Computed properties of CsKLi2Sn2S4 (Cm)

This crystal was derived from KLiSnS2 (C2/m) by replacing 50% of the K by Cs in an ordered pattern.

The geometry is from r2SCAN (our DFT code, 500 eV cutoff) under symmetry constraints. Single-point runs followed with the hybrid HSE06 (our DFT code). Values from PBEsol (our DFT code) follow a separate relaxation.

Computing times, on virtual CPUs of a shared AMD EPYC server
Method | k-points | One run
r2SCAN (our DFT code) | 6×6×3 | 89 s on 1 CPU
PBEsol (our DFT code) | 6×6×3 | 51 s on 1 CPU
r2SCAN+D3(BJ)-ATM (our DFT code) | 6×6×3 | 46 s on 1 CPU
HSE06 (our DFT code) | 4×4×2 | 76 s on 1 CPU
DD-PBE0 (VASP) | 4×4×2 | not given
One run is the wall time to compute the 10-atom cell from scratch, at fixed geometry with those k-points, plus any analysis of its bands, orbitals and charges, which differs between methods. One run of DD-PBE0 (VASP) leaves out the run for its permittivity.

The formation energy's elemental references include the S8 molecule.

{"space_group": "Cm (No. 8)", "abc_angstrom": [15.659, 4.01, 9.398], "angles": [90, 107.9, 90], "sites": [["Li", "2a", 0.2119, 0, 0.9087], ["Li", "2a", 0.8066, 0, 0.0929], ["S", "2a", 0.162, 0, 0.6341], ["S", "2a", 0.832, 0, 0.3665], ["S", "2a", 0.3743, 0, 0.0385], ["S", "2a", 0.6488, 0, 0.9642], ["Cs", "2a", 0.1221, 0, 0.2396], ["K", "2a", 0.8452, 0, 0.739], ["Sn", "2a", 0.429, 0, 0.3262], ["Sn", "2a", 0.5682, 0, 0.6903]]}

Property | r2SCAN | HSE06 | PBEsol
Band gap (eV) | 1.63 | 1.97 | 1.21
Formation energy (eV/atom) | −1.110 | n/a | −0.978
Volume per atom (Å³) | 28.08 | n/a | 26.87
Bulk modulus (GPa) | n/a | n/a | 17
Harmonic-mean electron mass (m_e) | 0.369 | n/a | 0.348
Harmonic-mean hole mass (m_e) | 1.44 | n/a | 1.53

In r2SCAN the gap is indirect; the valence edge is mainly S p. PBEsol+D3 in the program GPAW has no result, as it relaxes the crystal to another structure.

At 0 K, r2SCAN finds a vibration that is very soft or unstable.